Relaxed structures: LaFeN2

In LaFeN2, every Fe atom was replaced by Cr, Ga or Ru. Each began in the structure of LaFeN2, and the atoms and the lattice relaxed within its symmetry.

LaFeN2 (P3121), spin-polarized, relaxed in PBEsol (VASP):
{"group": "P3_121", "cell": {"a": 5.463, "c": 6.323}, "sites": [["Fe", "3b", 0, 0.4182, "1/6"], ["La", "3a", 0, 0.3482, "2/3"], ["N", "6c", 0.1338, 0.6963, 0.9625]]}

LaCrN2 (P3121), relaxed in PBEsol (VASP):
{"group": "P3_121", "cell": {"a": 5.499, "c": 6.422}, "sites": [["Cr", "3b", 0, 0.4086, "1/6"], ["La", "3a", 0, 0.3473, "2/3"], ["N", "6c", 0.1432, 0.6923, 0.9742]]}

LaGaN2 (P3121), relaxed in PBEsol (VASP):
{"group": "P3_121", "cell": {"a": 5.643, "c": 6.494}, "sites": [["Ga", "3b", 0, 0.4129, "1/6"], ["La", "3a", 0, 0.3477, "2/3"], ["N", "6c", 0.1013, 0.6893, 0.9451]]}

LaRuN2 (P3121), relaxed in PBEsol (VASP):
{"group": "P3_121", "cell": {"a": 5.292, "c": 7.265}, "sites": [["La", "3a", 0, 0.3345, "2/3"], ["N", "6c", 0.1455, 0.6168, 0.9498], ["Ru", "3b", 0, 0.3782, "1/6"]]}

LaRuN2 (P3121), held on the lattice of LaFeN2, relaxed in r2SCAN (VASP):
{"group": "P3_121", "cell": {"a": 5.545, "c": 6.519}, "sites": [["La", "3a", 0, 0.3434, "2/3"], ["N", "6c", 0.1002, 0.6657, 0.9564], ["Ru", "3b", 0, 0.3811, "1/6"]]}

LaRuN2 (P3121), held on the lattice of LaFeN2, relaxed in PBEsol (VASP):
{"group": "P3_121", "cell": {"a": 5.463, "c": 6.323}, "sites": [["La", "3a", 0, 0.338, "2/3"], ["N", "6c", 0.1011, 0.6582, 0.9576], ["Ru", "3b", 0, 0.37, "1/6"]]}
